Relaxed structures: GdVO3

Films of GdVO3 with (001) faces were cut to different thicknesses. Each has the bulk's composition, and bare surfaces. The in-plane lattice was held at the bulk's, and all atoms relaxed.

The (001) surface of GdVO3 (Pnma), 5.3 Å film, spin-polarized, not the ground state, relaxed in PBEsol:
20
Lattice="5.5775 0 0 0 7.5849 0 0 0 17.7025" pbc="T T F"
O 1.02 3.966 6.671
O 1.02 7.411 6.671
O 2.667 1.896 7.316
Gd 0.353 1.896 7.548
V 2.638 0.033 7.606
V 2.638 3.76 7.606
Gd 5.486 5.689 7.562
O 3.047 5.689 7.817
O 4.509 0.267 8.427
O 4.509 3.525 8.427
O 1.721 0.267 9.276
O 1.721 3.525 9.276
O 0.258 5.689 9.885
V 5.427 0.033 10.096
V 5.427 3.76 10.096
Gd 2.697 5.689 10.141
Gd 3.142 1.896 10.155
O 5.456 1.896 10.386
O 3.808 3.966 11.031
O 3.808 7.411 11.031

The (001) surface of GdVO3 (Pnma), 7.9 Å film, spin-polarized, not the ground state, relaxed in PBEsol:
30
Lattice="5.5775 0 0 0 7.5849 0 0 0 20.3367" pbc="T T F"
O 0.899 3.961 6.701
O 0.899 7.416 6.701
O 2.627 1.896 7.146
Gd 0.253 1.896 7.53
Gd 5.328 5.689 7.461
V 2.585 0.051 7.562
V 2.585 3.741 7.562
O 2.967 5.689 7.753
O 4.393 0.387 8.6
O 4.393 3.405 8.6
O 1.674 0.385 9.209
O 1.674 3.407 9.209
O 0.223 5.689 9.601
Gd 3.142 1.896 10.108
V 0 0 10.168
V 0 3.792 10.168
Gd 2.436 5.689 10.228
O 5.354 1.896 10.736
O 3.903 4.178 11.128
O 3.903 7.2 11.128
O 1.184 4.18 11.737
O 1.184 7.198 11.737
O 2.61 1.896 12.583
V 2.992 3.844 12.774
Gd 5.324 5.689 12.807
V 2.992 7.534 12.774
Gd 0.249 1.896 12.876
O 2.95 5.689 13.191
O 4.679 0.169 13.636
O 4.679 3.623 13.636

The (001) surface of GdVO3 (Pnma), 10.5 Å film, spin-polarized, not the ground state, relaxed in PBEsol:
40
Lattice="5.5775 0 0 0 7.5849 0 0 0 22.9708" pbc="T T F"
O 0.931 3.949 6.696
O 0.931 7.428 6.696
O 2.663 1.896 7.183
Gd 5.364 5.689 7.447
V 2.617 0.046 7.551
Gd 0.296 1.896 7.566
V 2.617 3.746 7.551
O 3.003 5.689 7.724
O 4.439 0.355 8.607
O 4.439 3.438 8.607
O 1.744 0.338 9.234
O 1.744 3.454 9.234
O 0.255 5.689 9.587
Gd 3.209 1.896 10.063
V 0.024 3.816 10.185
Gd 2.521 5.689 10.168
V 0.024 7.561 10.185
O 5.426 1.896 10.698
O 3.976 4.23 11.23
O 3.976 7.148 11.23
O 1.187 4.23 11.741
O 1.187 7.148 11.741
O 2.637 1.896 12.273
V 2.813 3.816 12.786
Gd 5.31 5.689 12.803
V 2.813 7.561 12.786
Gd 0.42 1.896 12.908
O 3.044 5.689 13.384
O 4.532 0.338 13.737
O 4.532 3.454 13.737
O 1.65 0.355 14.364
O 1.65 3.438 14.364
O 0.215 5.689 15.247
V 5.405 0.046 15.42
Gd 3.085 1.896 15.404
V 5.405 3.746 15.42
Gd 2.575 5.689 15.524
O 5.451 1.896 15.788
O 3.72 3.949 16.275
O 3.72 7.428 16.275
